Hexagonal Cr6CoCu from first principles

Cr6CoCu was modelled from V6CoCu (P-6m2; itself made from Mn3Pt by substitution) by replacing V by Cr.

Structure relaxed by PBE in the program VASP. Also run on that structure: r2SCAN (VASP). Relaxed separately: the machine-learned potential MACE-MPA-0.

Computing times, on virtual CPUs of a shared server
Method | k-points | One run
PBE (VASP) | 8×8×8 | 4.3 min on 4 CPUs
r2SCAN (VASP) | 8×8×8 | 13 min on 8 CPUs
MACE-MPA-0 | n/a | under 1 s on 1 CPU
One run is the wall time to compute the 8-atom cell from scratch, at fixed geometry with those k-points, plus any analysis of its bands, orbitals and charges, which differs between methods.

A machine-learned potential finds that this structure, once disturbed, distorts and gains at least 43 meV per atom. The density of states is a broadened average over interpolated bands, and can be 20% or more from the value at the Fermi level itself. The spins were started parallel, and another order may lie lower.

The crystal is hexagonal (P-6m2). Its primitive cell in POSCAR format:
Cr6CoCu
1.0
5.1085 0 0
-2.5542 4.4241 0
0 0 4.1039
Cr Co Cu
6 1 1
Direct
0.8266 0.6532 0
0.3468 0.1734 0
0.8266 0.1734 0
0.5066 0.0131 0.5
0.9869 0.4934 0.5
0.5066 0.4934 0.5
0 0 0.5
0.3333 0.6667 0

Property | Method and value
Formation energy (eV/atom) | PBE gives 0.293, MACE-MPA-0 gives 0.280
Spin moment per atom (μB) | PBE gives 0.11, r2SCAN gives 0.20
Volume per atom (Å³) | PBE gives 11.59, MACE-MPA-0 gives 11.70
Density of states at E_F (states/eV per atom) | PBE gives 1.52, r2SCAN gives 1.26

It has no band gap in PBE, and the states at the Fermi level are mainly Cr d.

At 0 K, MACE-MPA-0 finds it unstable, with imaginary vibration at the zone centre (down to 75i cm⁻¹). In PBE it is unstable against its elements.